Crystal record: Mg4La2PtCu (Amm2)

The starting structure is a calculated one from the Open Quantum Materials Database.

Method
We optimised the atoms and lattice with plane-wave PBEsol in VASP, keeping the symmetry. We then ran the hybrid HSE06 (our DFT code) on the result. For comparison we relaxed it with the machine-learned potential PET-OMat-S and r2SCAN (VASP).

Computing times, on virtual CPUs of a shared AMD EPYC server
Method | k-points | One run
PBEsol (VASP) | 5×9×9 | not given
r2SCAN (VASP) | 5×9×9 | not given
OFR2 (VASP) | 5×9×9 | not given
r2SCAN (our DFT code) | 5×9×9 | 40 s on 2 CPUs
HSE06 (our DFT code) | 4×7×7 | 4.4 min on 6 CPUs
PET-OMat-S | n/a | under 1 s on 1 CPU
One run is the wall time to compute the 8-atom cell from scratch, at fixed geometry with those k-points, plus any analysis of its bands, orbitals and charges, which differs between methods.

HSE06 tends to make a metal's bands too wide and its moments too large, so a GGA is often nearer to measurement. The density of states is a broadened average over interpolated bands, and can be 20% or more from the value at the Fermi level itself.

Properties
Property | Method and value
Formation energy (eV/atom) | PBEsol gives −0.419, PET-OMat-S gives −0.442, r2SCAN gives −0.474
Volume per atom (Å³) | PBEsol gives 22.71, PET-OMat-S gives 23.51, r2SCAN gives 23.36
Bulk modulus (GPa) | PET-OMat-S gives 53
Density of states within 0.4 eV of E_F (states/eV per atom) | PBEsol gives 0.59, HSE06 gives 0.46, r2SCAN gives 0.55

It has no band gap in PBEsol. It has none in HSE06 either. Local-orbital PBEsol in the program CP2K has no result, as it failed a test of convergence. r2SCAN-L in the program VASP has no result, as it failed a test of convergence.

Stability
At 0 K, PET-OMat-S finds no imaginary vibration in a supercell of 64 atoms.

Structure
data_Mg4La2PtCu
_symmetry_space_group_name_H-M 'Amm2'
_symmetry_Int_Tables_number 38
_cell_length_a 8.186
_cell_length_b 4.333
_cell_length_c 10.246
_cell_angle_alpha 90
_cell_angle_beta 90
_cell_angle_gamma 90
loop_
_atom_site_label
_atom_site_fract_x
_atom_site_fract_y
_atom_site_fract_z
Mg1 0.1946 0 0.7144
Mg2 0.3046 0 0.4087
Cu1 0.5 0 0.8303
La1 0 0 0.0008
La2 0.5 0 0.1186
Pt1 0 0 0.287